Relaxed structures: In3Ga2Al2As7

Biaxial strain was applied to In3Ga2Al2As7 in the (0001) plane. Positive strain is tensile. Indices refer to the conventional cell of the ordered crystal (R3m). The atoms and the rest of the lattice relaxed, so that the only stress is the imposed one.

In3Ga2Al2As7 (R3m), -1% biaxial strain in the (0001) plane, relaxed in PBEsol (VASP):
{"group": "R3m", "cell": {"a": 4.095, "c": 71.429}, "sites": [["Al", "3a", 0, 0, 0.1447], ["Al", "3a", 0, 0, 0.7154], ["As", "3a", 0, 0, 0.038], ["As", "3a", 0, 0, 0.1792], ["As", "3a", 0, 0, 0.3203], ["As", "3a", 0, 0, 0.4673], ["As", "3a", 0, 0, 0.603], ["As", "3a", 0, 0, 0.7497], ["As", "3a", 0, 0, 0.8912], ["Ga", "3a", 0, 0, 0.5688], ["Ga", "3a", 0, 0, 0.8569], ["In", "3a", 0, 0, 0.0012], ["In", "3a", 0, 0, 0.2837], ["In", "3a", 0, 0, 0.4305]]}

In3Ga2Al2As7 (R3m), -0.5% biaxial strain in the (0001) plane, relaxed in PBEsol (VASP):
{"group": "R3m", "cell": {"a": 4.116, "c": 71.234}, "sites": [["Al", "3a", 0, 0, 0.1447], ["Al", "3a", 0, 0, 0.7154], ["As", "3a", 0, 0, 0.0381], ["As", "3a", 0, 0, 0.1792], ["As", "3a", 0, 0, 0.3204], ["As", "3a", 0, 0, 0.4674], ["As", "3a", 0, 0, 0.6031], ["As", "3a", 0, 0, 0.7497], ["As", "3a", 0, 0, 0.8913], ["Ga", "3a", 0, 0, 0.5688], ["Ga", "3a", 0, 0, 0.8568], ["In", "3a", 0, 0, 0.0011], ["In", "3a", 0, 0, 0.2837], ["In", "3a", 0, 0, 0.4304]]}

In3Ga2Al2As7 (R3m), +0.5% biaxial strain in the (0001) plane, relaxed in PBEsol (VASP):
{"group": "R3m", "cell": {"a": 4.158, "c": 70.844}, "sites": [["Al", "3a", 0, 0, 0.2847], ["Al", "3a", 0, 0, 0.8555], ["As", "3a", 0, 0, 0.1086], ["As", "3a", 0, 0, 0.2501], ["As", "3a", 0, 0, 0.3967], ["As", "3a", 0, 0, 0.5325], ["As", "3a", 0, 0, 0.6795], ["As", "3a", 0, 0, 0.8207], ["As", "3a", 0, 0, 0.9618], ["Ga", "3a", 0, 0, 0.1433], ["Ga", "3a", 0, 0, 0.4313], ["In", "3a", 0, 0, 0.5698], ["In", "3a", 0, 0, 0.7165], ["In", "3a", 0, 0, 0.9991]]}

In3Ga2Al2As7 (R3m), +1% biaxial strain in the (0001) plane, relaxed in PBEsol (VASP):
{"group": "R3m", "cell": {"a": 4.178, "c": 70.655}, "sites": [["Al", "3a", 0, 0, 0.2848], ["Al", "3a", 0, 0, 0.8555], ["As", "3a", 0, 0, 0.1085], ["As", "3a", 0, 0, 0.2501], ["As", "3a", 0, 0, 0.3967], ["As", "3a", 0, 0, 0.5325], ["As", "3a", 0, 0, 0.6794], ["As", "3a", 0, 0, 0.8207], ["As", "3a", 0, 0, 0.9618], ["Ga", "3a", 0, 0, 0.1433], ["Ga", "3a", 0, 0, 0.4313], ["In", "3a", 0, 0, 0.5698], ["In", "3a", 0, 0, 0.7165], ["In", "3a", 0, 0, 0.9991]]}

In3Ga2Al2As7 (R3m), +1% biaxial strain in the (0001) plane, other dimensions held, relaxed in PBEsol (VASP):
{"group": "R3m", "cell": {"a": 4.178, "c": 71.036}, "sites": [["Al", "3a", 0, 0, 0.2847], ["Al", "3a", 0, 0, 0.8555], ["As", "3a", 0, 0, 0.1086], ["As", "3a", 0, 0, 0.2501], ["As", "3a", 0, 0, 0.3967], ["As", "3a", 0, 0, 0.5326], ["As", "3a", 0, 0, 0.6794], ["As", "3a", 0, 0, 0.8207], ["As", "3a", 0, 0, 0.9618], ["Ga", "3a", 0, 0, 0.1433], ["Ga", "3a", 0, 0, 0.4313], ["In", "3a", 0, 0, 0.5698], ["In", "3a", 0, 0, 0.7165], ["In", "3a", 0, 0, 0.9991]]}
